Relaxed structures: InGaAlAs3

A uniaxial stress strained InGaAlAs3 along [001]. Positive strain is tensile. Indices refer to the conventional cell of the ordered crystal (Pmm2). The atoms and the rest of the lattice relaxed, so that the only stress is the imposed one.

InGaAlAs3 (Pmm2), relaxed in PBEsol (GPAW):
{"group": "Pmm2", "cell": {"a": 4.11, "b": 12.346, "c": 5.808}, "sites": [["Al", "1b", 0, 0.5, 0.9971], ["Al", "1c", 0.5, 0, 0.5023], ["As", "1a", 0, 0, 0.2612], ["As", "1d", 0.5, 0.5, 0.7644], ["As", "2g", 0, 0.3313, 0.2252], ["As", "2h", 0.5, 0.157, 0.7611], ["Ga", "2g", 0, 0.1606, 0.0016], ["In", "2h", 0.5, 0.3292, 0.4995]]}

InGaAlAs3 (Pmm2), -0.75% uniaxial strain along [001], relaxed in PBEsol (GPAW):
{"group": "Pmm2", "cell": {"a": 4.12, "b": 12.377, "c": 5.766}, "sites": [["Al", "1b", 0, 0.5, 0.9972], ["Al", "1c", 0.5, 0, 0.5023], ["As", "1a", 0, 0, 0.2615], ["As", "1d", 0.5, 0.5, 0.7646], ["As", "2g", 0, 0.3312, 0.225], ["As", "2h", 0.5, 0.157, 0.7611], ["Ga", "2g", 0, 0.1605, 0.0016], ["In", "2h", 0.5, 0.3292, 0.4995]]}

InGaAlAs3 (Pmm2), +0.75% uniaxial strain along [001], relaxed in PBEsol (GPAW):
{"group": "Pmm2", "cell": {"a": 4.099, "b": 12.314, "c": 5.853}, "sites": [["Al", "1b", 0, 0.5, 0.997], ["Al", "1c", 0.5, 0, 0.5024], ["As", "1a", 0, 0, 0.261], ["As", "1d", 0.5, 0.5, 0.7642], ["As", "2g", 0, 0.3313, 0.2254], ["As", "2h", 0.5, 0.157, 0.7611], ["Ga", "2g", 0, 0.1606, 0.0017], ["In", "2h", 0.5, 0.3292, 0.4995]]}

InGaAlAs3 (Pmm2), +1.5% uniaxial strain along [001], relaxed in PBEsol (GPAW):
{"group": "Pmm2", "cell": {"a": 4.089, "b": 12.284, "c": 5.897}, "sites": [["Al", "1b", 0, 0.5, 0.997], ["Al", "1c", 0.5, 0, 0.5024], ["As", "1a", 0, 0, 0.2608], ["As", "1d", 0.5, 0.5, 0.764], ["As", "2g", 0, 0.3314, 0.2257], ["As", "2h", 0.5, 0.157, 0.7611], ["Ga", "2g", 0, 0.1607, 0.0017], ["In", "2h", 0.5, 0.3292, 0.4995]]}

InGaAlAs3 (Pmm2), +1.5% uniaxial strain along [001], other dimensions held, relaxed in PBEsol (GPAW):
{"group": "Pmm2", "cell": {"a": 4.11, "b": 12.343, "c": 5.897}, "sites": [["Al", "1b", 0, 0.5, 0.9969], ["Al", "1c", 0.5, 0, 0.5026], ["As", "1a", 0, 0, 0.2609], ["As", "1d", 0.5, 0.5, 0.7641], ["As", "2g", 0, 0.3314, 0.2257], ["As", "2h", 0.5, 0.157, 0.761], ["Ga", "2g", 0, 0.1607, 0.0017], ["In", "2h", 0.5, 0.3292, 0.4994]]}
